Relaxed structures: Sr2MnFeO6

Shear strain was applied to Sr2MnFeO6 between [110] and [001]. The strain is the decrease of the right angle between them, in hundredths of a radian. Only the atoms relaxed in the strained cells.

Sr2MnFeO6 (P4/mmm), +0.75% shear strain between [110] and [001], spin-polarized, relaxed in PBEsol (VASP):
{"group": "C2/m", "cell": {"a": 5.364, "b": 5.364, "c": 7.597, "beta": 90.43}, "sites": [["Fe", "2d", 0, 0.5, 0.5], ["Mn", "2b", 0, 0.5, 0], ["O", "4e", 0.25, 0.25, 0], ["O", "4f", 0.25, 0.25, 0.5], ["O", "4i", 0.0001, 0.5, 0.7491], ["Sr", "4i", 0.0001, 0, 0.2494]]}

Sr2MnFeO6 (P4/mmm), +1.5% shear strain between [110] and [001], spin-polarized, relaxed in PBEsol (VASP):
{"group": "C2/m", "cell": {"a": 5.364, "b": 5.364, "c": 7.597, "beta": 90.86}, "sites": [["Fe", "2d", 0, 0.5, 0.5], ["Mn", "2b", 0, 0.5, 0], ["O", "4e", 0.25, 0.25, 0], ["O", "4f", 0.25, 0.25, 0.5], ["O", "4i", 0.0002, 0.5, 0.7491], ["Sr", "4i", 0.0001, 0, 0.2494]]}

Sr2MnFeO6 (P4/mmm), +2.25% shear strain between [110] and [001], spin-polarized, relaxed in PBEsol (VASP):
{"group": "C2/m", "cell": {"a": 5.365, "b": 5.364, "c": 7.597, "beta": 91.29}, "sites": [["Fe", "2d", 0, 0.5, 0.5], ["Mn", "2b", 0, 0.5, 0], ["O", "4e", 0.25, 0.25, 0], ["O", "4f", 0.25, 0.25, 0.5], ["O", "4i", 0.0003, 0.5, 0.7491], ["Sr", "4i", 0.0002, 0, 0.2494]]}
